Relaxed structures: IrPtGeSi

The amount of Al in IrPtGeSi was varied, by putting it in place of one Si atom (next to 2 Ge, 2 Ir and 4 Pt) in cells of 32 and 16 atoms. In each cell the atoms and the lattice relaxed.

IrPtGeSi (Pm), relaxed in PBE (Quantum ESPRESSO):
{"group": "Pm", "cell": {"a": 5.566, "b": 3.632, "c": 6.169, "beta": 90.25}, "sites": [["Ge", "1a", 0.1803, 0, 0.4243], ["Ge", "1b", 0.3142, 0.5, 0.9102], ["Ir", "1a", 0.5061, 0, 0.701], ["Ir", "1a", 0.9927, 0, 0.7979], ["Pt", "1b", 0.5144, 0.5, 0.3033], ["Pt", "1b", 0.9981, 0.5, 0.1934], ["Si", "1a", 0.6838, 0, 0.0739], ["Si", "1b", 0.8104, 0.5, 0.5961]]}

Al substituting for Si (next to 2 Ge, 2 Ir and 4 Pt) in IrPtGeSi (Pm), 12.5% Al, relaxed in PBE (Quantum ESPRESSO):
32
Lattice="-5.5572 0 -6.1969 5.5966 0 -6.2334 -5.5769 -7.2189 0.0183" pbc="T T T"
Pt -2.67 -1.814 -10.554
Pt -2.692 -5.33 -10.507
Ge 1.067 0 -9.808
Ge -4.551 -3.609 -9.749
Si -6.625 -5.427 -8.706
Si -1.029 -5.408 -8.738
Si -1.048 -1.792 -8.725
Ir -2.744 0 -8.105
Ir 2.855 0 -8.082
Ir -2.733 -3.6 -8.041
Ir -5.595 -3.617 -7.461
Ir -0.018 -3.602 -7.479
Ir 0.004 0 -7.529
Ge 1.772 -1.799 -6.766
Ge -3.805 -5.42 -6.748
Ge -3.781 -1.781 -6.732
Si -1.74 -3.608 -5.765
Si 3.845 0 -5.779
Si -7.317 -3.611 -5.747
Al -1.758 0 -5.716
Pt -5.567 -5.388 -4.989
Pt 0.007 -5.414 -5.02
Pt -5.57 -1.805 -5.002
Pt 0.01 -1.831 -5.007
Pt -2.69 -5.405 -4.338
Pt -2.711 -1.889 -4.292
Ge 1.002 0 -3.598
Ge -4.57 -3.61 -3.534
Si -1.049 -1.811 -2.523
Ir -2.753 -3.619 -1.826
Ir -0.039 0 -1.279
Ge -3.801 -5.438 -0.517

Al substituting for Si (next to 2 Ge, 2 Ir and 4 Pt) in IrPtGeSi (Pm), 25% Al, relaxed in PBE (Quantum ESPRESSO):
16
Lattice="-5.5887 3.589 0.025 5.5887 3.589 -0.025 0.027 3.589 -6.2587" pbc="T T T"
Si 3.869 7.178 -5.851
Al -1.749 7.178 -5.75
Pt 0.014 5.339 -5.053
Pt 0.014 9.017 -5.053
Pt 2.877 5.482 -4.358
Pt -2.711 5.285 -4.333
Ge 1.071 3.589 -3.591
Ge 0.971 7.178 -3.601
Si 4.52 5.408 -2.564
Si -1.069 5.359 -2.539
Ir -2.773 3.589 -1.862
Ir 2.847 3.589 -1.881
Ir -0.009 3.589 -1.321
Ir -0.04 7.178 -1.304
Ge 1.78 1.785 -0.53
Ge 1.78 5.393 -0.53
